Relaxed structures: Hf5CN4

One point defect at a time was put into Hf5CN4: Hf vacancy (next to 2 C and 4 N); N interstitial; H interstitial. The perfect cell has 30 atoms. Its lattice was held, and the atoms relaxed.

A neutral Hf vacancy (next to 2 C and 4 N) in Hf5CN4 (I4/m), 30-atom cell, relaxed in PBE (VASP):
{"group": "I4/m", "cell": {"a": 7.21, "c": 13.669}, "sites": [["C", "2b", 0, 0, 0.5], ["C", "4e", 0, 0, 0.1694], ["Hf", "4e", 0, 0, 0.3364], ["Hf", "8h", 0.115, 0.3012, 0.5], ["Hf", "16i", 0.0951, 0.2941, 0.1641], ["N", "8h", 0.1037, 0.3177, 0], ["N", "16i", 0.1025, 0.2997, 0.3333]]}

A neutral N interstitial in Hf5CN4 (I4/m), 30-atom cell, relaxed in PBE (VASP):
{"group": "I-4", "cell": {"a": 7.21, "c": 13.669}, "sites": [["C", "2a", 0, 0, 0], ["C", "4e", 0, 0, 0.3337], ["Hf", "2b", 0, 0, 0.5], ["Hf", "4e", 0, 0, 0.1672], ["Hf", "8g", 0.0971, 0.2974, 0.3325], ["Hf", "8g", 0.0992, 0.2965, 0.6665], ["Hf", "8g", 0.1004, 0.2968, 0.0004], ["N", "2d", 0, 0.5, 0.75], ["N", "8g", 0.1003, 0.3028, 0.5018], ["N", "8g", 0.1028, 0.3, 0.1655], ["N", "8g", 0.1179, 0.272, 0.847]]}

A neutral H interstitial in Hf5CN4 (I4/m), 30-atom cell, relaxed in PBE (VASP):
{"group": "I-4", "cell": {"a": 7.21, "c": 13.669}, "sites": [["C", "2b", 0, 0, 0.5], ["C", "4e", 0, 0, 0.1664], ["H", "2c", 0, 0.5, 0.25], ["Hf", "2a", 0, 0, 0], ["Hf", "4e", 0, 0, 0.3334], ["Hf", "8g", 0.0961, 0.2995, 0.1684], ["Hf", "8g", 0.0964, 0.2973, 0.8327], ["Hf", "8g", 0.0994, 0.2967, 0.5004], ["N", "8g", 0.1005, 0.3018, 0.0011], ["N", "8g", 0.1022, 0.2996, 0.6661], ["N", "8g", 0.1082, 0.288, 0.3396]]}
